Pt5TlPb (P4/mmm)

Pt5TlPb was derived from Pt5InSi (P4/mmm) by replacing Si by Pb, then replacing In by Tl.

Method
PBE: plane-wave DFT, gave the structure
PET-MAD-S 1.6: machine-learned potential, relaxed for itself

Computing times, on virtual CPUs of a shared Intel Xeon (Granite Rapids) server
Method | k-points | One run
PBE | 10×10×5 | 78 s on 1 CPU
r2SCAN | 10×10×5 | 3.1 min on 1 CPU
PET-MAD-S 1.6 | n/a | under 1 s on 1 CPU
One run is the wall time to compute the 7-atom cell from scratch, at fixed geometry with those k-points, plus any analysis of its bands, orbitals and charges, which differs between methods.

The density of states is a broadened average over interpolated bands, and can be 20% or more from the value at the Fermi level itself.

Structure
The crystal is tetragonal (P4/mmm). Its primitive cell in extended XYZ format, in Å:
7
Lattice="4.0342 0 0 0 4.0342 0 0 0 8.1398" pbc="T T T"
Pb 0 0 4.07
Tl 2.017 2.017 0
Pt 0 2.017 2.082
Pt 0 2.017 6.057
Pt 2.017 0 2.082
Pt 2.017 0 6.057
Pt 0 0 0

Properties
Formation energy (eV/atom): PBE gives 0.017, PET-MAD-S 1.6 gives −0.043
Volume per atom (Å³): PBE gives 18.93, PET-MAD-S 1.6 gives 18.53
Bulk modulus (GPa): PET-MAD-S 1.6 gives 145
Density of states at E_F (states/eV per atom): PBE gives 0.45

It has no band gap in PBE, and the states at the Fermi level are mainly Pt d.

Stability
At 0 K, PET-MAD-S 1.6 finds no imaginary vibration in a supercell of 28 atoms.